Relaxed structures: Cd3Zn3Se2Te4

One point defect at a time was put into Cd3Zn3Se2Te4: Se vacancy (next to 3 Cd and 1 Zn); Te vacancy (site 3 of 4); Te interstitial. The perfect cell has 36 atoms. Its lattice was held, and the atoms relaxed.

Cd3Zn3Se2Te4 (P3m1), relaxed in PBEsol:
{"group": "P3m1", "cell": {"a": 4.325, "c": 21.47}, "sites": [["Cd", "1a", 0, 0, 0.179], ["Cd", "1a", 0, 0, 0.8115], ["Cd", "1b", "1/3", "2/3", 0.9956], ["Se", "1a", 0, 0, 0.6267], ["Se", "1b", "1/3", "2/3", 0.771], ["Te", "1a", 0, 0, 0.3088], ["Te", "1a", 0, 0, 0.9418], ["Te", "1b", "1/3", "2/3", 0.125], ["Te", "1b", "1/3", "2/3", 0.4717], ["Zn", "1a", 0, 0, 0.5126], ["Zn", "1b", "1/3", "2/3", 0.3491], ["Zn", "1b", "1/3", "2/3", 0.6572]]}

A neutral Se vacancy (next to 3 Cd and 1 Zn) in Cd3Zn3Se2Te4 (P3m1), 36-atom cell, relaxed in PBEsol:
35
Lattice="6.4876 3.7456 0 6.4876 -3.7456 0 0 0 -21.4704" pbc="T T T"
Te 4.358 -2.458 -18.926
Te 6.455 1.287 -18.926
Te 2.163 1.247 -18.768
Cd 8.65 0.076 -17.745
Cd 4.364 -0.007 -17.643
Cd 12.936 -0.007 -17.643
Te 8.65 -0.022 -14.895
Te 4.339 -0.048 -14.827
Te 6.473 3.698 -14.827
Zn 2.163 1.223 -13.991
Zn 6.504 1.195 -13.923
Zn 10.796 1.195 -13.923
Te 2.163 1.181 -11.328
Te 6.504 1.162 -11.256
Te 10.796 1.162 -11.256
Zn 4.303 -0.065 -10.398
Zn 6.51 3.681 -10.398
Zn 8.65 -0.122 -10.314
Se 4.315 -0.124 -7.924
Se 6.498 3.622 -7.924
Se 8.65 -0.215 -7.829
Zn 6.528 1.115 -7.234
Zn 10.773 1.115 -7.234
Zn 2.163 0.967 -6.988
Se 4.477 -2.412 -4.831
Se 6.336 1.333 -4.831
Cd 0.654 0.194 -4.451
Cd 3.671 0.194 -4.451
Cd 8.65 0.566 -3.853
Te 6.536 -3.608 -1.544
Te 4.277 0.138 -1.544
Te 8.65 -0.001 -1.161
Cd 4.389 -2.334 -0.3
Cd 6.423 1.411 -0.3
Cd 2.163 1.132 -0.074

A neutral Te vacancy (site 3 of 4) in Cd3Zn3Se2Te4 (P3m1), 36-atom cell, relaxed in PBEsol:
35
Lattice="6.4876 3.7456 0 6.4876 -3.7456 0 0 0 -21.4704" pbc="T T T"
Cd 6.54 1.249 -21.461
Cd 10.835 1.195 -21.461
Te 2.27 1.182 -18.828
Te 10.938 1.109 -18.671
Te 6.667 1.202 -18.671
Cd 4.435 -0.068 -17.663
Cd 8.775 -0.164 -17.462
Cd 0.201 -0.033 -17.462
Te 4.536 -0.127 -14.864
Te 8.876 -0.305 -14.658
Te 0.373 -0.051 -14.658
Zn 6.73 1.138 -14.085
Zn 11.025 1.087 -14.085
Zn 2.61 0.986 -13.28
Te 4.303 -2.381 -11.434
Te 6.372 1.202 -11.434
Zn 3.696 0.358 -11.099
Zn 12.451 -0.258 -10.331
Zn 8.607 0.576 -10.331
Se 4.107 0.121 -8.354
Se 8.494 0.092 -8.001
Se 12.814 0.083 -8.001
Zn 8.613 -2.48 -7.389
Zn 4.141 -2.296 -7.422
Zn 6.217 1.3 -7.422
Se 4.202 -2.388 -4.972
Se 6.327 1.293 -4.972
Se 8.54 -2.438 -4.944
Cd 8.528 0.084 -4.088
Cd 12.837 0.056 -4.088
Cd 4.202 0.066 -3.962
Te 8.666 0.025 -1.273
Te 6.47 3.712 -1.273
Te 4.37 -0.031 -1.168
Cd 8.639 -2.495 -0.15

A neutral Te interstitial in Cd3Zn3Se2Te4 (P3m1), 36-atom cell, relaxed in PBEsol:
37
Lattice="6.4876 3.7456 0 6.4876 -3.7456 0 0 0 -21.4704" pbc="T T T"
Cd 10.93 1.095 -21.454
Cd 6.682 1.225 -21.455
Te 2.17 1.244 -18.862
Te 6.555 1.246 -18.716
Te 10.847 1.191 -18.715
Cd 4.321 0.002 -17.72
Cd 8.683 -0.071 -17.591
Cd 0.077 0.006 -17.593
Te 4.279 0.027 -14.94
Te 6.489 -3.723 -14.839
Te 8.632 -0.012 -14.838
Zn 4.306 -2.453 -14.083
Zn 6.439 1.244 -14.083
Zn 2.164 1.247 -13.936
Te 4.259 -2.403 -11.469
Te 6.372 1.261 -11.469
Te 8.544 -2.436 -11.32
Zn 12.824 -0.007 -10.603
Zn 8.581 0.136 -10.606
Zn 4.221 0.06 -10.538
Se 12.295 -0.288 -8.216
Se 8.56 0.747 -8.222
Se 4.472 -0.085 -8.087
Te 7.317 -1.717 -7.961
Zn 4.252 -2.422 -7.262
Zn 6.385 1.276 -7.261
Zn 2.748 0.909 -6.866
Se 4.5 -2.571 -4.863
Se 6.634 1.126 -4.863
Se 2.477 1.06 -4.526
Cd 8.831 -0.079 -4.049
Cd 6.64 3.619 -4.045
Cd 4.65 -0.194 -3.734
Te 8.77 -0.028 -1.252
Te 6.573 3.659 -1.249
Te 4.506 -0.103 -1.002
Cd 2.242 1.206 -0.169
